Relaxed structures: MoSSe

In MoSSe, every Mo atom was replaced by Ti, Sn, W or Re. Each began in the structure of MoSSe, and the atoms and the lattice relaxed within its symmetry.

TiSSe (Imm2), relaxed in PBE+D3(BJ) (VASP):
{"group": "Imm2", "cell": {"a": 3.382, "b": 23.988, "c": 5.834}, "sites": [["S", "4d", 0, 0.31, 0.3057], ["S", "4d", 0, 0.4379, 0.6956], ["Se", "4d", 0, 0.0676, 0.6951], ["Se", "4d", 0, 0.1806, 0.3035], ["Ti", "2a", 0, 0, 0.3557], ["Ti", "2b", 0, 0.5, 0.3684], ["Ti", "4d", 0, 0.249, 0.6381]]}

SnSSe (Imm2), unstable to distortion according to a learned potential, relaxed in PBE+D3(BJ) (VASP):
{"group": "Imm2", "cell": {"a": 3.72, "b": 23.0, "c": 6.428}, "sites": [["S", "4d", 0, 0.3203, 0.6692], ["S", "4d", 0, 0.4298, 0.329], ["Se", "4d", 0, 0.0755, 0.3284], ["Se", "4d", 0, 0.1747, 0.6745], ["Sn", "2a", 0, 0, 0.6673], ["Sn", "2b", 0, 0.5, 0.6566], ["Sn", "4d", 0, 0.2476, 0.337]]}

WSSe (Imm2), relaxed in PBE+D3(BJ) (VASP):
{"group": "Imm2", "cell": {"a": 3.218, "b": 25.043, "c": 5.56}, "sites": [["S", "4d", 0, 0.3112, 0.6763], ["S", "4d", 0, 0.4377, 0.3226], ["Se", "4d", 0, 0.0681, 0.3227], ["Se", "4d", 0, 0.1809, 0.6784], ["W", "2a", 0, 0, 0.6613], ["W", "2b", 0, 0.5, 0.6511], ["W", "4d", 0, 0.2499, 0.3438]]}

SnSSe (Imm2), held on the lattice of MoSSe, relaxed in PBE+D3(BJ) (VASP):
{"group": "Imm2", "cell": {"a": 3.213, "b": 24.908, "c": 5.553}, "sites": [["S", "4d", 0, 0.3254, 0.5919], ["S", "4d", 0, 0.4308, 0.3811], ["Se", "4d", 0, 0.098, 0.341], ["Se", "4d", 0, 0.1577, 0.6632], ["Sn", "2a", 0, 0, 0.6789], ["Sn", "2b", 0, 0.5, 0.7137], ["Sn", "4d", 0, 0.2357, 0.3266]]}
